Relaxed structures: MgAu2Ga

Films of MgAu2Ga with (10-10) faces were cut to different thicknesses. Each has the bulk's composition, and bare surfaces. The in-plane lattice was held at the bulk's, and all atoms relaxed.

The (10-10) surface of MgAu2Ga (P63/mmc), 3.8 Å film, relaxed in r2SCAN:
8
Lattice="4.382 0 0 0 8.7004 0 0 0 15.5242" pbc="T T F"
Au 0 5.095 6.44
Au 0 7.955 6.44
Mg 0 2.175 6.792
Ga 2.191 0 7.762
Ga 2.191 4.35 7.762
Mg 0 6.525 8.732
Au 0 0.745 9.084
Au 0 3.605 9.084

The (10-10) surface of MgAu2Ga (P63/mmc), 3.8 Å film, relaxed in PBEsol:
8
Lattice="4.3719 0 0 0 8.6279 0 0 0 15.5242" pbc="T T F"
Au 0 5.069 6.476
Au 0 7.873 6.476
Mg 0 2.157 6.736
Ga 2.186 0 7.762
Ga 2.186 4.314 7.762
Mg 0 6.471 8.788
Au 0 0.755 9.049
Au 0 3.559 9.049

The (10-10) surface of MgAu2Ga (P63/mmc), 7.6 Å film, relaxed in r2SCAN:
16
Lattice="4.382 0 0 0 8.7004 0 0 0 19.3105" pbc="T T F"
Au 0 5.161 6.623
Au 0 7.89 6.623
Mg 0 2.175 6.88
Ga 2.191 0.177 7.503
Ga 2.191 4.174 7.503
Mg 0 6.525 9.018
Au 0 0.797 9.289
Au 0 3.554 9.289
Au 2.191 5.147 10.022
Au 2.191 7.904 10.022
Mg 2.191 2.175 10.292
Ga 0 4.527 11.808
Ga 0 8.524 11.808
Mg 2.191 6.525 12.43
Au 2.191 0.81 12.688
Au 2.191 3.54 12.688

The (10-10) surface of MgAu2Ga (P63/mmc), 7.6 Å film, relaxed in PBEsol:
16
Lattice="4.3719 0 0 0 8.6279 0 0 0 19.3105" pbc="T T F"
Au 0 5.118 6.643
Au 0 7.824 6.643
Mg 0 2.157 6.837
Ga 2.186 0.144 7.541
Ga 2.186 4.17 7.541
Mg 0 6.471 9.048
Au 0 0.78 9.239
Au 0 3.534 9.239
Au 2.186 5.094 10.071
Au 2.186 7.848 10.071
Mg 2.186 2.157 10.263
Ga 0 4.458 11.77
Ga 0 8.484 11.77
Mg 2.186 6.471 12.474
Au 2.186 0.804 12.668
Au 2.186 3.51 12.668

The (10-10) surface of MgAu2Ga (P63/mmc), 11.4 Å film, relaxed in r2SCAN:
24
Lattice="4.382 0 0 0 8.7004 0 0 0 23.0969" pbc="T T F"
Au 0 5.17 6.605
Au 0 7.881 6.605
Mg 0 2.175 6.751
Ga 2.191 0.004 7.577
Ga 2.191 4.346 7.577
Au 0 0.794 9.099
Au 0 3.556 9.099
Mg 0 6.525 9.082
Au 2.191 5.119 10.209
Au 2.191 7.932 10.209
Mg 2.191 2.175 10.365
Ga 0 0 11.548
Ga 0 4.35 11.548
Mg 2.191 6.525 12.731
Au 2.191 0.769 12.888
Au 2.191 3.581 12.888
Mg 0 2.175 14.015
Au 0 5.145 13.998
Au 0 7.906 13.998
Ga 2.191 4.354 15.52
Ga 2.191 8.697 15.52
Mg 0 6.525 16.345
Au 0 0.819 16.492
Au 0 3.531 16.492

The (10-10) surface of MgAu2Ga (P63/mmc), 11.4 Å film, relaxed in PBEsol:
24
Lattice="4.3719 0 0 0 8.6279 0 0 0 23.0969" pbc="T T F"
Au 0 5.121 6.611
Au 0 7.821 6.611
Mg 0 2.157 6.737
Ga 2.186 4.353 7.602
Ga 2.186 8.589 7.602
Au 0 0.781 9.092
Au 0 3.532 9.092
Mg 0 6.471 9.093
Au 2.186 5.072 10.224
Au 2.186 7.87 10.224
Mg 2.186 2.157 10.35
Ga 0 0 11.548
Ga 0 4.314 11.548
Mg 2.186 6.471 12.746
Au 2.186 0.758 12.873
Au 2.186 3.556 12.873
Mg 0 2.157 14.004
Au 0 5.095 14.005
Au 0 7.846 14.005
Ga 2.186 0.039 15.495
Ga 2.186 4.275 15.495
Mg 0 6.471 16.36
Au 0 0.807 16.485
Au 0 3.507 16.485
